Relaxed structures: BaScSiF

In BaScSiF, every Si atom was replaced by Ge or Sn. Each began in the structure of BaScSiF, and the atoms and the lattice relaxed within its symmetry.

BaScSiF (P4/nmm), relaxed in PBEsol (GPAW):
{"group": "P4/nmm", "origin": 2, "cell": {"a": 4.613, "c": 9.178}, "sites": [["Ba", "2c", 0.25, 0.25, 0.6463], ["F", "2b", 0.25, 0.75, 0.5], ["Sc", "2a", 0.25, 0.75, 0], ["Si", "2c", 0.25, 0.25, 0.1507]]}

BaScSiF (P4/nmm), relaxed in LDA (ABINIT):
{"group": "P4/nmm", "origin": 2, "cell": {"a": 4.567, "c": 8.98}, "sites": [["Ba", "2c", 0.25, 0.25, 0.6441], ["F", "2b", 0.25, 0.75, 0.5], ["Sc", "2a", 0.25, 0.75, 0], ["Si", "2c", 0.25, 0.25, 0.1529]]}

BaScSiF (P4/nmm), relaxed in vdW-DF3-opt2 (Quantum ESPRESSO):
{"group": "P4/nmm", "origin": 2, "cell": {"a": 4.63, "c": 9.199}, "sites": [["Ba", "2c", 0.25, 0.25, 0.6471], ["F", "2b", 0.25, 0.75, 0.5], ["Sc", "2a", 0.25, 0.75, 0], ["Si", "2c", 0.25, 0.25, 0.1514]]}

BaScSnF (P4/nmm), relaxed in PBEsol (GPAW):
{"group": "P4/nmm", "origin": 2, "cell": {"a": 4.778, "c": 9.366}, "sites": [["Ba", "2c", 0.25, 0.25, 0.6318], ["F", "2b", 0.25, 0.75, 0.5], ["Sc", "2a", 0.25, 0.75, 0], ["Sn", "2c", 0.25, 0.25, 0.1719]]}

BaScSnF (P4/nmm), relaxed in LDA (ABINIT):
{"group": "P4/nmm", "origin": 2, "cell": {"a": 4.728, "c": 9.161}, "sites": [["Ba", "2c", 0.25, 0.25, 0.6289], ["F", "2b", 0.25, 0.75, 0.5], ["Sc", "2a", 0.25, 0.75, 0], ["Sn", "2c", 0.25, 0.25, 0.1742]]}

BaScSnF (P4/nmm), relaxed in vdW-DF3-opt2 (Quantum ESPRESSO):
{"group": "P4/nmm", "origin": 2, "cell": {"a": 4.799, "c": 9.39}, "sites": [["Ba", "2c", 0.25, 0.25, 0.6324], ["F", "2b", 0.25, 0.75, 0.5], ["Sc", "2a", 0.25, 0.75, 0], ["Sn", "2c", 0.25, 0.25, 0.1726]]}

BaScGeF (P4/nmm), held on the lattice of BaScSiF, relaxed in r2SCAN (VASP):
{"group": "P4/nmm", "origin": 2, "cell": {"a": 4.648, "c": 9.317}, "sites": [["Ba", "2c", 0.25, 0.25, 0.6434], ["F", "2b", 0.25, 0.75, 0.5], ["Ge", "2c", 0.25, 0.25, 0.1516], ["Sc", "2a", 0.25, 0.75, 0]]}

BaScGeF (P4/nmm), held on the lattice of BaScSiF, relaxed in PBEsol (GPAW):
{"group": "P4/nmm", "origin": 2, "cell": {"a": 4.613, "c": 9.175}, "sites": [["Ba", "2c", 0.25, 0.25, 0.6455], ["F", "2b", 0.25, 0.75, 0.5], ["Ge", "2c", 0.25, 0.25, 0.1529], ["Sc", "2a", 0.25, 0.75, 0]]}
